KNaPuCl6 (Cm)

KNaPuCl6 was derived from K2PuCl6 (C2/m) by replacing 50% of the K by Na in an ordered pattern.

VASP relaxed the cell in PBEsol, with PBE PAW potentials (Na_pv, Cl, K_sv, Pu), a 450 eV cutoff, Gaussian smearing of 0.02 eV. That geometry also served for the hybrid HSE06 (VASP).

Computing times, on virtual CPUs of a shared Intel Xeon server
Method | k-points | One run
PBEsol (VASP) | 5×5×5 | 3.6 min on 4 CPUs
r2SCAN (VASP) | 5×5×5 | 20 min on 16 CPUs
TASK (VASP) | 5×5×5 | 31 min on 6 CPUs
HSE06 (VASP) | 3×3×3 | 8.4 min on 16 CPUs
One run is the wall time to compute the 9-atom cell from scratch, at fixed geometry with those k-points, plus any analysis of its bands, orbitals and charges, which differs between methods.

A machine-learned potential finds that this structure, once disturbed, distorts and gains at least 5 meV per atom. In compounds of U, Np and Pu the orbital moment opposes the spin and is usually the larger, so a spin moment doesn't compare with a measured moment. Spin-orbit coupling is strong in a 5f shell, and a method leaves it out unless its name or settings say otherwise. Spin-orbit coupling splits 5f bands by about 1 eV, so the gaps, masses and densities of states of a method without it are rough. Energies that count from Pu use its fcc form with parallel spins, and not the stable α phase. PBEsol: Without a Hubbard U, the 5f levels lie too near the Fermi level, and PBEsol's volumes for magnetic 5f compounds are typically 4 to 5% below the measured ones. HSE06: A partly filled 5f shell can settle in one of several states, which need not be the lowest, nor the same in every cell. The spins were started parallel, and another order may lie lower. A review of the runs doubts the band gap and formation energy from r2SCAN (VASP), as the cell may not be fully relaxed.

The crystal is monoclinic (Cm). Its primitive cell in extended XYZ format, in Å:
9
Lattice="6.133 -3.6106 0.0481 6.133 3.6106 0.0481 -3.9876 0 5.8245" pbc="T T T"
Cl 2.511 0 0.559
Cl 5.869 0 5.105
Cl 5.629 -1.888 1.912
Cl 2.561 1.74 4.179
Cl 2.561 -1.74 4.179
Cl 5.629 1.888 1.912
Na 0.238 0 4.087
K 8.12 0 1.734
Pu -0.004 0 0.017

Property | Method and value
Band gap (eV) | PBEsol gives 0.38, HSE06 gives 3.20
Formation energy (eV/atom) | PBEsol gives −1.848
Spin moment per atom (μB) | PBEsol gives 0.44, HSE06 gives 0.44
Volume per atom (Å³) | PBEsol gives 28.82

In PBEsol the valence edge is mainly Pu f; the conduction edge is mainly Pu f. The machine-learned potential PET-OMat-S disagrees on the volume per atom, giving 33.22 Å³.

At 0 K, the machine-learned potential PET-OMat-S finds almost no stiffness against one strain.